Relaxed structures: MnPt3

One point defect at a time was put into MnPt3: Mn vacancy; Pt-on-Mn antisite; H interstitial. The perfect cell has 32 atoms. Its lattice was held, and the atoms relaxed.

A neutral Pt-on-Mn antisite in MnPt3 (Pm-3m), 32-atom cell, spin-polarized, relaxed in PBE (VASP):
{"group": "Pm-3m", "cell": {"a": 7.852}, "sites": [["Mn", "1b", 0.5, 0.5, 0.5], ["Mn", "3c", 0, 0.5, 0.5], ["Mn", "3d", 0, 0, 0.5], ["Pt", "1a", 0, 0, 0], ["Pt", "12i", 0, 0.2521, 0.2521], ["Pt", "12j", 0.2507, 0.2507, 0.5]]}

A neutral H interstitial in MnPt3 (Pm-3m), 32-atom cell, spin-polarized, relaxed in PBE (VASP):
{"group": "Amm2", "cell": {"a": 7.852, "b": 11.105, "c": 11.105}, "sites": [["H", "2b", 0.5, 0, 0.9809], ["Mn", "4c", 0.2406, 0, 0.0013], ["Mn", "4c", 0.2498, 0, 0.5006], ["Mn", "8f", 0.2495, 0.2498, 0.2504], ["Pt", "4c", 0.2494, 0, 0.7497], ["Pt", "4c", 0.2495, 0, 0.2511], ["Pt", "4d", 0, 0.1249, 0.6255], ["Pt", "4d", 0, 0.1249, 0.3757], ["Pt", "4d", 0, 0.1256, 0.875], ["Pt", "4d", 0, 0.1256, 0.1262], ["Pt", "4e", 0.5, 0.1245, 0.3758], ["Pt", "4e", 0.5, 0.1247, 0.6251], ["Pt", "4e", 0.5, 0.1262, 0.1272], ["Pt", "4e", 0.5, 0.1276, 0.8739], ["Pt", "8f", 0.2494, 0.2493, 0.5008]]}
